Crystal record: Mg2RhAl (P63/mmc)

Mg2RhAl was built from Mg2RhSn (P63/mmc) by replacing Sn by Al.

How was it computed?
The geometry is from r2SCAN (our DFT code, 500 eV cutoff) under symmetry constraints. Values from the hybrid HSE06 (our DFT code), PBEsol (our DFT code) and the hybrid HSE12+SOC (our DFT code) follow a separate relaxation.

Computing times, on virtual CPUs of a shared Intel Xeon server
Method | k-points | One run
r2SCAN (our DFT code) | 9×9×4 | 56 s on 1 CPU
r2SCAN (VASP) | 9×9×4 | not given
PBEsol (our DFT code) | 9×9×4 | 34 s on 1 CPU
r2SCAN+SOC (our DFT code) | 9×9×4 | 2.3 min on 1 CPU
TM (VASP) | 9×9×4 | not given
HSE06 (our DFT code) | 7×7×3 | 2.1 min on 2 CPUs
HSE12+SOC (our DFT code) | 7×7×3 | 2.7 min on 16 CPUs
PBEsol+DMFT (w2dynamics) | 10×10×4 | not given
One run is the wall time to compute the 8-atom cell from scratch, at fixed geometry with those k-points, plus any analysis of its bands, orbitals and charges, which differs between methods. DMFT's k-points and times are for primitive cells, which can have fewer atoms, and one run covers its bands and all the iterations of its loop.

HSE06 tends to make a metal's bands too wide and its moments too large, so a GGA is often nearer to measurement. HSE12+SOC tends to make a metal's bands too wide and its moments too large, so a GGA is often nearer to measurement. HSE12 is a refit of the screened hybrid HSE06, with more exact exchange. The density of states is a broadened average over interpolated bands, and can be 20% or more from the value at the Fermi level itself.

Where are the atoms?
The crystal is hexagonal (P63/mmc). Its primitive cell in extended XYZ format, in Å:
8
Lattice="4.3186 0 0 -2.1593 3.74 0 0 0 8.6725" pbc="T T T"
Mg 0 2.493 5.037
Mg 2.159 1.247 3.635
Mg 2.159 1.247 0.701
Mg 0 2.493 7.971
Rh 0 2.493 2.168
Rh 2.159 1.247 6.504
Al 0 0 2.168
Al 0 0 6.504

What is known of its stability?
At 0 K, PBEsol finds an imaginary vibration in a supercell of 144 atoms, which may only come from too few k-points, though HSE06 finds no imaginary vibration at the zone centre.

What does the calculation predict?
Property | Method and value
Formation energy (eV/atom) | r2SCAN gives −0.510, HSE06 gives −0.584, PBEsol gives −0.463
Volume per atom (Å³) | r2SCAN gives 17.51, HSE06 gives 17.44, PBEsol gives 17.34, HSE12+SOC gives 17.38
Bulk modulus (GPa) | PBEsol gives 88
Density of states at E_F (states/eV per atom) | r2SCAN gives 0.54, HSE06 gives 0.47, PBEsol gives 0.56, HSE12+SOC gives 0.44
Shear modulus (GPa) | PBEsol gives 39
Debye temperature from elasticity (K) | PBEsol gives 390
Highest phonon at Γ (cm⁻¹) | HSE06 gives 344, PBEsol gives 345

It has no band gap in r2SCAN. It has none in HSE06 or HSE12+SOC either. Dynamical mean-field theory (PBEsol+DMFT in w2dynamics; U = 4.5 eV and J = 0.67 eV on Rh d) describes the paramagnet at 600 K. Such results depend on U and J. The paramagnet is a Fermi liquid. It has a mass enhancement of 1.0 and no large unscreened d moment.